Relaxed structures: Au4Zn

Films of Au4Zn were cut with (0001) or (10-11) faces. Each has the bulk's composition, and bare surfaces. Indices refer to the conventional cell of the ordered crystal (R-3m). On the cubic axes of the simpler crystal in which Zn and Au aren't told apart, (0001) is of the type {111} and (10-11) is of the type {733}. The in-plane lattice was held at the bulk's, and all atoms relaxed.

Au4Zn (R-3m), relaxed in r2SCAN:
{"group": "R-3m", "cell": {"a": 2.921, "c": 34.312}, "sites": [["Au", "6c", 0, 0, 0.2018], ["Au", "6c", 0, 0, 0.3941], ["Zn", "3a", 0, 0, 0]]}

Au4Zn (R-3m), relaxed in PBEsol:
{"group": "R-3m", "cell": {"a": 2.889, "c": 34.101}, "sites": [["Au", "6c", 0, 0, 0.2015], ["Au", "6c", 0, 0, 0.3947], ["Zn", "3a", 0, 0, 0]]}

Au4Zn (R-3m), relaxed in r2SCAN+D4:
{"group": "R-3m", "cell": {"a": 2.909, "c": 34.19}, "sites": [["Au", "6c", 0, 0, 0.2017], ["Au", "6c", 0, 0, 0.3941], ["Zn", "3a", 0, 0, 0]]}

The (0001) surface of Au4Zn (R-3m), 11.4 Å film, relaxed in r2SCAN:
5
Lattice="2.9207 0 0 -1.4604 2.5294 0 0 0 21.9888" pbc="T T F"
Au 0 0 6.496
Au 0 1.686 8.937
Zn 1.46 0.843 10.994
Au 0 0 13.052
Au 0 1.686 15.493

The (0001) surface of Au4Zn (R-3m), 11.4 Å film, relaxed in PBEsol:
5
Lattice="2.8893 0 0 -1.4447 2.5022 0 0 0 21.9888" pbc="T T F"
Au 0 0 6.515
Au 0 1.668 8.927
Zn 1.445 0.834 10.994
Au 0 0 13.062
Au 0 1.668 15.474

The (0001) surface of Au4Zn (R-3m), 11.4 Å film, relaxed in r2SCAN+D4:
5
Lattice="2.9093 0 0 -1.4547 2.5196 0 0 0 21.9888" pbc="T T F"
Au 0 0 6.501
Au 0 1.68 8.942
Zn 1.455 0.84 10.994
Au 0 0 13.047
Au 0 1.68 15.488

The (10-11) surface of Au4Zn (R-3m), 10.0 Å film, relaxed in r2SCAN:
20
Lattice="11.563 -0.0064 0 -0.3673 2.8975 0 0 0 22.4566" pbc="T T F"
Au 1.851 0.235 6.733
Zn 11.149 1.413 6.891
Au 6.585 2.307 7.141
Au 4.505 0.571 7.875
Au 9.256 2.645 8.134
Au 2.218 1.753 9.148
Au 7.238 0.917 9.505
Zn 0.343 0.043 9.835
Au 4.719 2.07 10.499
Au 9.801 1.242 10.792
Au 2.492 0.316 11.665
Au 7.207 2.386 11.958
Zn 0.388 1.521 12.621
Au 5.055 0.641 12.952
Au 9.709 2.703 13.308
Au 2.671 1.811 14.323
Au 7.789 0.987 14.582
Au 5.341 2.149 15.316
Zn 1.145 0.145 15.566
Au 10.442 1.324 15.723

The (10-11) surface of Au4Zn (R-3m), 10.0 Å film, relaxed in PBEsol:
20
Lattice="11.4889 0 0 -0.3633 2.8664 0 0 0 22.4566" pbc="T T F"
Au 1.902 0.241 6.788
Zn 11.121 1.41 7.011
Au 6.584 2.291 7.152
Au 4.522 0.573 7.926
Au 9.193 2.621 8.223
Au 2.222 1.738 9.17
Au 7.163 0.908 9.51
Zn 0.339 0.043 9.872
Au 4.695 2.051 10.507
Au 9.693 1.229 10.809
Au 2.522 0.32 11.647
Au 7.158 2.363 11.95
Zn 0.388 1.505 12.584
Au 5.053 0.64 12.946
Au 9.63 2.677 13.286
Au 2.659 1.793 14.234
Au 7.693 0.975 14.53
Au 5.269 2.124 15.305
Zn 1.094 0.139 15.445
Au 10.314 1.307 15.669

The (10-11) surface of Au4Zn (R-3m), 10.0 Å film, relaxed in r2SCAN+D4:
20
Lattice="11.5187 -0.0063 0 -0.3658 2.8862 0 0 0 22.4566" pbc="T T F"
Au 1.875 0.238 6.73
Zn 11.128 1.411 6.91
Au 6.588 2.301 7.136
Au 4.509 0.571 7.889
Au 9.24 2.638 8.16
Au 2.21 1.746 9.148
Au 7.206 0.913 9.506
Zn 0.344 0.044 9.851
Au 4.7 2.062 10.502
Au 9.756 1.237 10.8
Au 2.49 0.316 11.656
Au 7.18 2.376 11.954
Zn 0.384 1.515 12.606
Au 5.04 0.639 12.951
Au 9.671 2.692 13.308
Au 2.64 1.801 14.297
Au 7.738 0.981 14.567
Au 5.293 2.137 15.32
Zn 1.118 0.142 15.546
Au 10.372 1.315 15.727
